Computed properties of HfTaGe2Si2 (C2)

This crystal was modelled from HfTiGe2Si2 (C2; itself made from TiSi2 by substitution) by replacing Ti by Ta.

How was it computed?
We optimised the atoms and lattice with plane-wave PBE in VASP, keeping the symmetry. For comparison we relaxed it with the machine-learned potential MACE-MPA-0.

Computing times, on virtual CPUs of a shared server
Method | k-points | One run
PBE (VASP) | 9×9×8 | not given
rSCAN (GPAW) | 9×9×8 | 4.7 min on 8 CPUs
MACE-MPA-0 | n/a | under 1 s on 1 CPU
One run is the wall time to compute the 6-atom cell from scratch, at fixed geometry with those k-points, plus any analysis of its bands, orbitals and charges, which differs between methods.

The density of states is a broadened average over interpolated bands, and can be 20% or more from the value at the Fermi level itself.

Where are the atoms?
The crystal is monoclinic (C2). Its primitive cell in extended XYZ format, in Å:
6
Lattice="2.523 -4.3339 -0.0021 2.523 4.3339 -0.0021 -2.5267 0 4.4545" pbc="T T T"
Si 2.523 -2.956 -0.002
Si 1.26 3.524 2.225
Ta 2.523 -0.013 -0.002
Ge 2.523 2.968 -0.002
Ge 1.26 0.821 2.225
Hf 1.26 -2.177 2.225

What does the calculation predict?
Method | Formation energy (eV/atom) | Volume per atom (Å³) | Bulk modulus (GPa) | Density of states at E_F (states/eV per atom)
PBE | −0.377 | 16.23 | n/a | 0.28
MACE-MPA-0 | −0.375 | 16.05 | 172 | n/a

It has no band gap in PBE.

What is known of its stability?
At 0 K, MACE-MPA-0 finds no imaginary vibration in a supercell of 48 atoms.